Magnetic moments of EuFe6Sn4Ge2 (P6/mmm)

The starting structure is that of TbMn6Sn4Ge2 (P6/mmm), with Tb replaced by Eu, and Mn replaced by Fe.

VASP relaxed the atoms and the lattice in PBE+U, with PBE PAW potentials (Fe_pv, Ge_d, Sn_d, Eu), a 520 eV cutoff, Gaussian smearing of 0.1 eV, U = 6 eV on Eu f and 6×6×3 k-points along the computed cell's own vectors. The spins are collinear and spin–orbit coupling is left out, so no moment has an orbital part. An atom's moment is the part within a sphere round it, so the atoms' moments needn't add up to the cell's. In a test, such moments on V to Ni lay typically 0.2 to 0.4 μB from measured ordered moments. In a test, a search of spin orders like the one below ended with antiparallel spins for three in four known antiferromagnets, and with parallel ones for seven in eight ferromagnets.

Computing times, on virtual CPUs of a shared Intel Xeon server
Method | k-points | Work | Runs | Total CPU time
PBE+U (VASP) | 6×6×3 | 1 cell of 13 atoms, relaxed | 5 | 14 h
A total includes any relaxation, mostly from another method's geometry, and further runs for band edges, spin states, other properties or references, whose cells and meshes can differ.

The PBE+U formation energy is against the pure elements, each relaxed by the same method, and has no fitted corrections. In a test on known compounds, such values lay typically 0.05 eV per atom from measured enthalpies, and over 0.18 in one case of ten. It doesn't show whether the crystal is stable against other compounds.

Property | Method and value
Net spin moment of the 13-atom cell | PBE+U gives 5.76 μB
Formation energy | PBE+U gives −0.109 eV/atom
Volume | PBE+U gives 16.65 Å³ per atom

In PBE+U the state given has antiparallel spins that don't cancel, and no gap or one of under 0.1 eV. Its spins started with sizes of 3 μB on Fe and 7 μB on Eu. The crystal was first relaxed from a start with the spin of Eu opposed to those of the 3d metals, and two other patterns of signs were then tried at that geometry. The first state is the one given. The nearest other had parallel spins, with a net moment of 19.66 μB for this cell, and lay 21 meV per atom of Eu or Fe above it. An order that wasn't tried may lie lower. The relaxation kept the symmetry of the atoms and their starting spins. Any distortions of under 0.02 Å were then averaged out.

The crystal is hexagonal, P6/mmm (No. 191), with a = 5.324 Å, c = 8.820 Å. These and the sites are of the conventional cell, and the computed one has 13 atoms.

Element | Site | Position | Spin moment in PBE+U (μB)
Fe | 6i | 0, 1/2, 0.2343 | 2.27
Ge | 2c | 1/3, 2/3, 0 | −0.08
Sn | 2d | 1/3, 2/3, 1/2 | −0.06
Sn | 2e | 0, 0, 0.3375 | −0.09
Eu | 1a | 0, 0, 0 | −6.73